Relaxed structures: FeGe

In FeGe, one Fe atom in 18 was replaced by Al, Cr or Ru. All runs used one cell of 36 atoms, in which the atoms and the lattice relaxed.

Al substituting for Fe in FeGe (P6/mmm), 1 in 18, spin-polarized, relaxed in PBEsol:
{"group": "Cmmm", "cell": {"a": 8.543, "b": 14.732, "c": 7.961}, "sites": [["Al", "2b", 0, 0.5, 0], ["Fe", "2c", 0, 0.5, 0.5], ["Fe", "4e", 0.25, 0.25, 0], ["Fe", "4f", 0.25, 0.25, 0.5], ["Fe", "4i", 0, 0.1663, 0], ["Fe", "4j", 0, 0.1702, 0.5], ["Fe", "8p", 0.2401, 0.4168, 0], ["Fe", "8q", 0.2414, 0.0853, 0.5], ["Ge", "2a", 0, 0, 0], ["Ge", "2d", 0, 0, 0.5], ["Ge", "4i", 0, 0.3276, 0], ["Ge", "4j", 0, 0.3371, 0.5], ["Ge", "8o", 0.176, 0.5, 0.2614], ["Ge", "16r", 0.1662, 0.166, 0.2474]]}

Al substituting for Fe in FeGe (P6/mmm), 1 in 18, spin-polarized, relaxed in r2SCAN (doubtful):
{"group": "Cmmm", "cell": {"a": 8.651, "b": 15.013, "c": 8.257}, "sites": [["Al", "2b", 0, 0.5, 0], ["Fe", "2c", 0, 0.5, 0.5], ["Fe", "4e", 0.25, 0.25, 0], ["Fe", "4f", 0.25, 0.25, 0.5], ["Fe", "4i", 0, 0.1645, 0], ["Fe", "4j", 0, 0.1672, 0.5], ["Fe", "8p", 0.2489, 0.4164, 0], ["Fe", "8q", 0.2486, 0.0841, 0.5], ["Ge", "2a", 0, 0, 0], ["Ge", "2d", 0, 0, 0.5], ["Ge", "4i", 0, 0.3292, 0], ["Ge", "4j", 0, 0.333, 0.5], ["Ge", "8o", 0.1747, 0.5, 0.255], ["Ge", "16r", 0.1669, 0.1667, 0.2495]]}

Cr substituting for Fe in FeGe (P6/mmm), 1 in 18, spin-polarized, relaxed in PBEsol:
{"group": "Cmmm", "cell": {"a": 8.535, "b": 14.69, "c": 7.962}, "sites": [["Cr", "2b", 0, 0.5, 0], ["Fe", "2c", 0, 0.5, 0.5], ["Fe", "4e", 0.25, 0.25, 0], ["Fe", "4f", 0.25, 0.25, 0.5], ["Fe", "4i", 0, 0.1684, 0], ["Fe", "4j", 0, 0.1681, 0.5], ["Fe", "8p", 0.2476, 0.0832, 0], ["Fe", "8q", 0.2498, 0.0837, 0.5], ["Ge", "2a", 0, 0, 0], ["Ge", "2d", 0, 0, 0.5], ["Ge", "4i", 0, 0.3337, 0], ["Ge", "4j", 0, 0.3339, 0.5], ["Ge", "8o", 0.1673, 0.5, 0.2514], ["Ge", "16r", 0.1655, 0.1667, 0.2502]]}

Cr substituting for Fe in FeGe (P6/mmm), 1 in 18, spin-polarized, relaxed in r2SCAN (doubtful):
{"group": "Cmmm", "cell": {"a": 8.665, "b": 14.943, "c": 8.22}, "sites": [["Cr", "2b", 0, 0.5, 0], ["Fe", "2c", 0, 0.5, 0.5], ["Fe", "4e", 0.25, 0.25, 0], ["Fe", "4f", 0.25, 0.25, 0.5], ["Fe", "4i", 0, 0.1683, 0], ["Fe", "4j", 0, 0.1662, 0.5], ["Fe", "8p", 0.2466, 0.0839, 0], ["Fe", "8q", 0.2489, 0.417, 0.5], ["Ge", "2a", 0, 0, 0], ["Ge", "2d", 0, 0, 0.5], ["Ge", "4i", 0, 0.335, 0], ["Ge", "4j", 0, 0.3328, 0.5], ["Ge", "8o", 0.1674, 0.5, 0.2478], ["Ge", "16r", 0.1661, 0.1666, 0.2509]]}

Ru substituting for Fe in FeGe (P6/mmm), 1 in 18, spin-polarized, relaxed in PBEsol:
{"group": "Cmmm", "cell": {"a": 8.577, "b": 14.712, "c": 7.964}, "sites": [["Fe", "2c", 0, 0.5, 0.5], ["Fe", "4e", 0.25, 0.25, 0], ["Fe", "4f", 0.25, 0.25, 0.5], ["Fe", "4i", 0, 0.1672, 0], ["Fe", "4j", 0, 0.1682, 0.5], ["Fe", "8p", 0.2379, 0.084, 0], ["Fe", "8q", 0.2482, 0.4159, 0.5], ["Ge", "2a", 0, 0, 0], ["Ge", "2d", 0, 0, 0.5], ["Ge", "4i", 0, 0.3321, 0], ["Ge", "4j", 0, 0.3336, 0.5], ["Ge", "8o", 0.1736, 0.5, 0.2515], ["Ge", "16r", 0.1658, 0.1675, 0.2514], ["Ru", "2b", 0, 0.5, 0]]}

Ru substituting for Fe in FeGe (P6/mmm), 1 in 18, spin-polarized, relaxed in r2SCAN (doubtful):
{"group": "Cmmm", "cell": {"a": 8.716, "b": 14.962, "c": 8.223}, "sites": [["Fe", "2c", 0, 0.5, 0.5], ["Fe", "4e", 0.25, 0.25, 0], ["Fe", "4f", 0.25, 0.25, 0.5], ["Fe", "4i", 0, 0.1679, 0], ["Fe", "4j", 0, 0.1664, 0.5], ["Fe", "8p", 0.2415, 0.0847, 0], ["Fe", "8q", 0.2485, 0.4168, 0.5], ["Ge", "2a", 0, 0, 0], ["Ge", "2d", 0, 0, 0.5], ["Ge", "4i", 0, 0.3334, 0], ["Ge", "4j", 0, 0.3332, 0.5], ["Ge", "8o", 0.1724, 0.5, 0.2497], ["Ge", "16r", 0.166, 0.167, 0.2513], ["Ru", "2b", 0, 0.5, 0]]}
